Relaxed structures: Ba2TaSnO6

Superlattices of Ba2TaSnO6 and Sr2TaSnO6 were built with (001) interfaces. Each has n planes of Ba and then n of Sr, and n was varied. Each stands free: its atoms and lattice relaxed, so the two kinds of layer share one in-plane lattice. The two pure crystals are given unstrained, in the same structure.

Ba2TaSnO6 (P4/mmm), relaxed in PBEsol (GPAW):
{"group": "P4/mmm", "cell": {"a": 4.142, "c": 8.407}, "sites": [["Ba", "2h", 0.5, 0.5, 0.2547], ["O", "2e", 0, 0.5, 0.5], ["O", "2f", 0, 0.5, 0], ["O", "2g", 0, 0, 0.2329], ["Sn", "1b", 0, 0, 0.5], ["Ta", "1a", 0, 0, 0]]}

BaSrTaSnO6 (P4mm), 1 + 1 superlattice, unstable to distortion according to a learned potential, relaxed in PBEsol (GPAW):
{"group": "P4mm", "cell": {"a": 4.095, "c": 8.284}, "sites": [["Ba", "1b", 0.5, 0.5, 0.7498], ["O", "1a", 0, 0, 0.2406], ["O", "1a", 0, 0, 0.7617], ["O", "2c", 0, 0.5, 0.0046], ["O", "2c", 0, 0.5, 0.4895], ["Sn", "1a", 0, 0, 0.4975], ["Sr", "1b", 0.5, 0.5, 0.2582], ["Ta", "1a", 0, 0, 0.0042]]}

BaSrTaSnO6 (P4/mmm), 2 + 2 superlattice, unstable to distortion according to a learned potential, relaxed in PBEsol (GPAW):
{"group": "P4/mmm", "cell": {"a": 4.109, "c": 16.661}, "sites": [["Ba", "2h", 0.5, 0.5, 0.3758], ["O", "2e", 0, 0.5, 0.5], ["O", "2f", 0, 0.5, 0], ["O", "2g", 0, 0, 0.1264], ["O", "2g", 0, 0, 0.3614], ["O", "4i", 0, 0.5, 0.2418], ["Sn", "1a", 0, 0, 0], ["Sn", "1b", 0, 0, 0.5], ["Sr", "2h", 0.5, 0.5, 0.1206], ["Ta", "2g", 0, 0, 0.2444]]}

Sr2TaSnO6 (P4/mmm), unstable to distortion according to a learned potential, relaxed in r2SCAN (VASP):
{"group": "P4/mmm", "cell": {"a": 4.071, "c": 8.221}, "sites": [["O", "2e", 0, 0.5, 0.5], ["O", "2f", 0, 0.5, 0], ["O", "2g", 0, 0, 0.2426], ["Sn", "1b", 0, 0, 0.5], ["Sr", "2h", 0.5, 0.5, 0.2536], ["Ta", "1a", 0, 0, 0]]}
